Relaxed structures: GaAlO3

In GaAlO3, one Al atom in 6 was replaced by Cd, In or Pb. All runs used one cell of 30 atoms, in which the atoms and the lattice relaxed.

GaAlO3 (P-1), relaxed in PBEsol (VASP):
{"group": "P-1", "cell": {"a": 2.963, "b": 5.728, "c": 6.191, "alpha": 76.23, "beta": 76.16, "gamma": 90.0}, "sites": [["Al", "2i", 0.3399, 0.6815, 0.3202], ["Ga", "2i", 0.0916, 0.7973, 0.8168], ["O", "2i", 0.1658, 0.1177, 0.6683], ["O", "2i", 0.175, 0.5603, 0.6501], ["O", "2i", 0.4988, 0.741, 0.0024]]}

Cd substituting for Al in GaAlO3 (P-1), 1 in 6, spin-polarized, relaxed in PBEsol (VASP):
30
Lattice="-1.4123 3.023 5.6106 -4.6742 1.5108 -5.6061 -6.0836 -4.53 0.0025" pbc="T T T"
O -5.029 0.034 -4.144
Cd -9.291 -1.51 -3.918
O -7.245 -1.521 -3.044
O -9.402 0.186 -2.392
O -3.313 1.331 -2.349
Al -7.56 -3.028 -1.768
Al -7.585 0.023 -1.778
O -5.756 0.027 -1.45
O -5.707 2.999 -1.512
O -5.712 -3.019 -1.333
Ga -4.709 -1.466 -1.182
Ga -10.784 -0.024 -1.164
Ga -4.698 1.5 -1.098
O -7.949 -1.49 -0.701
O -1.77 -0.041 -0.685
O -7.867 1.532 -0.628
O -4.103 -1.231 0.533
O -10.197 -0.271 0.556
O -4.288 1.517 0.694
Ga -7.61 -1.46 1.101
Ga -1.501 -0.049 1.129
Ga -7.414 1.515 1.161
O -6.714 -3.011 1.415
O -6.459 -0.037 1.464
Al -4.609 0.035 1.809
Al -4.598 2.99 1.833
O -8.845 -1.504 2.499
O -2.775 0.006 2.494
O -4.755 1.507 3.142
Al -2.892 1.497 3.81

In substituting for Al in GaAlO3 (P-1), 1 in 6, relaxed in PBEsol (VASP):
30
Lattice="-1.4089 3.0178 5.6057 -4.6744 1.5056 -5.6027 -6.0797 -4.5185 -0.0021" pbc="T T T"
O -5.022 0.026 -4.137
In -9.28 -1.507 -3.891
O -7.283 -1.513 -3.077
O -9.401 0.131 -2.411
O -3.317 1.384 -2.377
Al -7.553 -3.028 -1.754
Al -7.573 0.027 -1.764
O -5.707 2.991 -1.504
O -5.706 -3.01 -1.372
O -5.746 0.028 -1.45
Ga -4.708 -1.465 -1.189
Ga -10.79 -0.023 -1.168
Ga -4.695 1.499 -1.103
O -7.934 -1.49 -0.695
O -1.783 -0.036 -0.675
O -7.878 1.526 -0.629
O -4.164 -1.302 0.559
O -10.247 -0.199 0.576
O -4.272 1.512 0.685
Ga -7.579 -1.462 1.103
Ga -1.478 -0.044 1.129
Ga -7.404 1.513 1.153
O -6.645 -3.004 1.388
O -6.446 -0.029 1.466
Al -4.596 0.039 1.799
Al -4.588 2.979 1.819
O -8.838 -1.497 2.483
O -2.77 0.003 2.483
O -4.743 1.507 3.14
Al -2.889 1.5 3.821

Pb substituting for Al in GaAlO3 (P-1), 1 in 6, spin-polarized, relaxed in PBEsol (VASP):
30
Lattice="-1.4432 3.0515 5.6495 -4.6573 1.5219 -5.6132 -6.0924 -4.5624 0.0284" pbc="T T T"
O -5.02 0.05 -4.131
Pb -9.315 -1.526 -3.992
O -7.217 -1.537 -3.032
O -9.406 0.185 -2.364
O -3.307 1.352 -2.335
Al -7.546 -3.062 -1.712
Al -7.578 0.041 -1.731
O -5.699 3.01 -1.49
O -5.752 0.046 -1.428
O -5.678 -3.04 -1.28
Ga -4.713 -1.45 -1.198
Ga -10.798 -0.042 -1.147
Ga -4.692 1.514 -1.066
O -7.931 -1.495 -0.689
O -1.736 -0.052 -0.681
O -7.873 1.55 -0.578
O -4.097 -1.172 0.528
O -10.185 -0.343 0.577
O -4.319 1.532 0.738
Ga -7.694 -1.439 1.129
Ga -1.562 -0.07 1.14
Ga -7.395 1.535 1.208
O -6.839 -3.023 1.445
O -6.486 -0.047 1.513
Al -4.63 0.062 1.852
Al -4.619 2.995 1.882
O -2.806 0.001 2.539
O -8.881 -1.495 2.572
O -4.777 1.525 3.185
Al -2.899 1.512 3.868
